Relaxed structures: Ge2InSbTe5

One point defect at a time was put into Ge2InSbTe5: In vacancy; Sb-on-Te antisite (site 5 of 5); O interstitial. The perfect cell has 36 atoms. Its lattice was held, and the atoms relaxed.

Ge2InSbTe5 (P3m1), relaxed in rVV10:
{"group": "P3m1", "cell": {"a": 4.315, "c": 17.587}, "sites": [["Ge", "1a", 0, 0, 0.3376], ["Ge", "1a", 0, 0, 0.6599], ["In", "1b", "1/3", "2/3", 0.117], ["Sb", "1c", "2/3", "1/3", 0.8882], ["Te", "1a", 0, 0, 0.0039], ["Te", "1b", "1/3", "2/3", 0.4188], ["Te", "1b", "1/3", "2/3", 0.7878], ["Te", "1c", "2/3", "1/3", 0.208], ["Te", "1c", "2/3", "1/3", 0.5787]]}

A neutral In vacancy in Ge2InSbTe5 (P3m1), 36-atom cell, relaxed in rVV10:
{"group": "P3m1", "cell": {"a": 8.63, "c": 17.587}, "sites": [["Ge", "1b", "1/3", "2/3", 0.3097], ["Ge", "1b", "1/3", "2/3", 0.6666], ["Ge", "3d", 0.3343, 0.1671, 0.6585], ["Ge", "3d", 0.3355, 0.1678, 0.337], ["In", "3d", 0.0048, 0.5024, 0.1205], ["Sb", "1c", "2/3", "1/3", 0.9113], ["Sb", "3d", 0.1682, 0.3364, 0.8873], ["Te", "1a", 0, 0, 0.4177], ["Te", "1a", 0, 0, 0.7883], ["Te", "1b", "1/3", "2/3", 0.0048], ["Te", "1c", "2/3", "1/3", 0.2085], ["Te", "1c", "2/3", "1/3", 0.5762], ["Te", "3d", 0.0059, 0.5029, 0.4127], ["Te", "3d", 0.1605, 0.321, 0.2056], ["Te", "3d", 0.1673, 0.3346, 0.5795], ["Te", "3d", 0.3327, 0.1664, 0.0084], ["Te", "3d", 0.5017, 0.0033, 0.7906]]}

A neutral Sb-on-Te antisite (site 5 of 5) in Ge2InSbTe5 (P3m1), 36-atom cell, relaxed in rVV10:
{"group": "P3m1", "cell": {"a": 8.63, "c": 17.587}, "sites": [["Ge", "1a", 0, 0, 0.3369], ["Ge", "1a", 0, 0, 0.659], ["Ge", "3d", 0.0015, 0.5008, 0.66], ["Ge", "3d", 0.0058, 0.5029, 0.3353], ["In", "1c", "2/3", "1/3", 0.1179], ["In", "3d", 0.1692, 0.3385, 0.1199], ["Sb", "1b", "1/3", "2/3", 0.208], ["Sb", "1b", "1/3", "2/3", 0.8867], ["Sb", "3d", 0.3353, 0.1676, 0.8896], ["Te", "1a", 0, 0, 0.0108], ["Te", "1b", "1/3", "2/3", 0.578], ["Te", "1c", "2/3", "1/3", 0.4146], ["Te", "1c", "2/3", "1/3", 0.7892], ["Te", "3d", 0.1665, 0.333, 0.7878], ["Te", "3d", 0.1667, 0.3334, 0.4182], ["Te", "3d", 0.3335, 0.1668, 0.2084], ["Te", "3d", 0.3345, 0.1673, 0.5785], ["Te", "3d", 0.5016, 0.0031, 0.0021]]}

A neutral O interstitial in Ge2InSbTe5 (P3m1), 36-atom cell, relaxed in rVV10:
{"group": "P3m1", "cell": {"a": 8.63, "c": 17.587}, "sites": [["Ge", "1c", "2/3", "1/3", 0.3974], ["Ge", "1c", "2/3", "1/3", 0.604], ["Ge", "3d", 0.1659, 0.3318, 0.6724], ["Ge", "3d", 0.1678, 0.3355, 0.3231], ["In", "1b", "1/3", "2/3", 0.1223], ["In", "3d", 0.3332, 0.1666, 0.1134], ["O", "1c", "2/3", "1/3", 0.5006], ["Sb", "1a", 0, 0, 0.8886], ["Sb", "3d", 0, 0.5, 0.8907], ["Te", "1a", 0, 0, 0.2041], ["Te", "1a", 0, 0, 0.5875], ["Te", "1b", "1/3", "2/3", 0.408], ["Te", "1b", "1/3", "2/3", 0.7914], ["Te", "1c", "2/3", "1/3", 0.003], ["Te", "3d", 0.0421, 0.521, 0.5845], ["Te", "3d", 0.1671, 0.3342, 0.0038], ["Te", "3d", 0.2915, 0.1457, 0.4127], ["Te", "3d", 0.3399, 0.17, 0.7899], ["Te", "3d", 0.5048, 0.0095, 0.2068]]}
